Relaxed structures: CuGaSiO4

Biaxial strain was applied to CuGaSiO4 in the (001) plane. Positive strain is tensile. Indices refer to the conventional cell of the ordered crystal (Cc). The atoms and the rest of the lattice relaxed, so that the only stress is the imposed one.

CuGaSiO4 (Cc), relaxed in PBE:
{"group": "Cc", "cell": {"a": 6.047, "b": 10.727, "c": 5.754, "beta": 117.57}, "sites": [["Cu", "4a", 0.4016, 0.0577, 0.9489], ["Ga", "4a", 0.0873, 0.1641, 0.0874], ["O", "4a", 0.0914, 0.0155, 0.6468], ["O", "4a", 0.1099, 0.4489, 0.8131], ["O", "4a", 0.3575, 0.2936, 0.2198], ["O", "4a", 0.4532, 0.287, 0.8047], ["Si", "4a", 0.3741, 0.3794, 0.9791]]}

CuGaSiO4 (Cc), -1.5% biaxial strain in the (001) plane, relaxed in PBE:
{"group": "Cc", "cell": {"a": 5.956, "b": 10.567, "c": 5.78, "beta": 117.03}, "sites": [["Cu", "4a", 0.4056, 0.0611, 0.9475], ["Ga", "4a", 0.0841, 0.1648, 0.0861], ["O", "4a", 0.0932, 0.0153, 0.6474], ["O", "4a", 0.1097, 0.4501, 0.8111], ["O", "4a", 0.3554, 0.2939, 0.2204], ["O", "4a", 0.453, 0.2835, 0.8074], ["Si", "4a", 0.374, 0.3791, 0.9801]]}

CuGaSiO4 (Cc), +1.5% biaxial strain in the (001) plane, relaxed in PBE:
{"group": "Cc", "cell": {"a": 6.138, "b": 10.889, "c": 5.729, "beta": 118.12}, "sites": [["Cu", "4a", 0.3977, 0.055, 0.9502], ["Ga", "4a", 0.0896, 0.1635, 0.0885], ["O", "4a", 0.0895, 0.0156, 0.6464], ["O", "4a", 0.1106, 0.4479, 0.8148], ["O", "4a", 0.3595, 0.2934, 0.2192], ["O", "4a", 0.4538, 0.2902, 0.8027], ["Si", "4a", 0.3742, 0.3798, 0.9782]]}

CuGaSiO4 (Cc), +3% biaxial strain in the (001) plane, relaxed in PBE:
{"group": "Cc", "cell": {"a": 6.229, "b": 11.049, "c": 5.707, "beta": 118.66}, "sites": [["Cu", "4a", 0.3937, 0.0529, 0.9515], ["Ga", "4a", 0.091, 0.163, 0.0893], ["O", "4a", 0.0877, 0.0156, 0.646], ["O", "4a", 0.1118, 0.4468, 0.8157], ["O", "4a", 0.3615, 0.2932, 0.2187], ["O", "4a", 0.4548, 0.2931, 0.8015], ["Si", "4a", 0.3744, 0.3802, 0.9774]]}

CuGaSiO4 (Cc), +3% biaxial strain in the (001) plane, relaxed in r2SCAN:
{"group": "Cc", "cell": {"a": 6.197, "b": 10.719, "c": 5.631, "beta": 118.66}, "sites": [["Cu", "4a", 0.395, 0.0553, 0.9444], ["Ga", "4a", 0.092, 0.1653, 0.0941], ["O", "4a", 0.0864, 0.0137, 0.643], ["O", "4a", 0.1123, 0.4468, 0.8123], ["O", "4a", 0.3606, 0.293, 0.2229], ["O", "4a", 0.455, 0.2887, 0.8054], ["Si", "4a", 0.3736, 0.38, 0.9779]]}

CuGaSiO4 (Cc), +3% biaxial strain in the (001) plane, other dimensions held, relaxed in PBE:
{"group": "Cc", "cell": {"a": 6.229, "b": 11.049, "c": 5.791, "beta": 118.27}, "sites": [["Cu", "4a", 0.395, 0.0515, 0.9549], ["Ga", "4a", 0.086, 0.1631, 0.0853], ["O", "4a", 0.0896, 0.0159, 0.6477], ["O", "4a", 0.1133, 0.4474, 0.8153], ["O", "4a", 0.3599, 0.2938, 0.216], ["O", "4a", 0.456, 0.2943, 0.8026], ["Si", "4a", 0.3753, 0.3807, 0.9781]]}
